CaLaPdAu (Amm2)

This crystal was built from CaLaPdCu (Amm2) by replacing Cu by Au.

Our DFT code relaxed the cell in r2SCAN, with our DFT code's soft PAW datasets, plane waves to 500 eV, Gaussian smearing of 0.1 eV. A copy was also relaxed with PBEsol (our DFT code).

Computing times, on virtual CPUs of a shared AMD EPYC server
Method | k-points | One run
r2SCAN (our DFT code) | 9×10×10 | 95 s on 1 CPU
PBEsol (our DFT code) | 9×10×10 | 64 s on 1 CPU
TPSS (VASP) | 9×10×10 | not given
OFR2 (VASP) | 9×10×10 | not given
HSE06 (our DFT code) | 7×8×8 | 1.7 min on 4 CPUs
HSEsol (our DFT code) | 7×8×8 | 96 s on 4 CPUs
One run is the wall time to compute the 4-atom cell from scratch, at fixed geometry with those k-points, plus any analysis of its bands, orbitals and charges, which differs between methods.

The plasma energy is the unscreened one, from the bands' slopes on the Fermi surface, which was sampled on a fine grid of its own, and not on the k-mesh. It is not the plasmon's energy, which is shifted by transitions between bands. Among metals that have been measured, Drude fits to optical data mostly come within 10% of such values for simple and noble metals. They are up to about 40% lower for transition metals and their compounds, and lower still for strongly correlated ones. The mean over directions is a root mean square. Spin-orbit coupling can matter with Au: in tests on metals with 5d elements, it lowered the plasma energy by 5% typically and 17% at most. The resistivity is only the part that phonons cause in a perfect, ordered crystal, by the Boltzmann equation with harmonic phonons and no thermal expansion. In tests, half of 74 compounds measured 1.1 to 2 times r2SCAN's value, or 1.2 to 2.1 times PBEsol's, in part from their defects. A quarter measured more, carbides often several times as much, and a few about a third less than was computed. Spin-orbit coupling is left out, and can matter with Au: in tests with Ta, W, Re, Ir and Pt, leaving it out put the resistivity 4 to 36% low. The mean over directions is the inverse of the mean conductivity, and is near a polycrystal's value.

data_CaLaPdAu
_symmetry_space_group_name_H-M 'Amm2'
_symmetry_Int_Tables_number 38
_cell_length_a 4.505
_cell_length_b 4.014
_cell_length_c 11.268
_cell_angle_alpha 90
_cell_angle_beta 90
_cell_angle_gamma 90
loop_
_atom_site_label
_atom_site_fract_x
_atom_site_fract_y
_atom_site_fract_z
Ca1 0 0 0.0008
Au1 0.5 0 0.5569
Pd1 0 0 0.7248
La1 0.5 0 0.2755

At 0 K, r2SCAN finds no imaginary vibration in a supercell of 192 atoms.

Formation energy (eV/atom): r2SCAN gives −0.851, PBEsol gives −0.766
Volume per atom (Å³): r2SCAN gives 25.47, PBEsol gives 24.53
Resistivity from phonons at 300 K (mean over directions), in μΩ cm: r2SCAN gives 27.0, PBEsol gives 24.7
Drude plasma energy (mean over directions), in eV: r2SCAN gives 3.97, PBEsol gives 3.96

It has no band gap in r2SCAN. It has none in HSE06 or HSEsol either.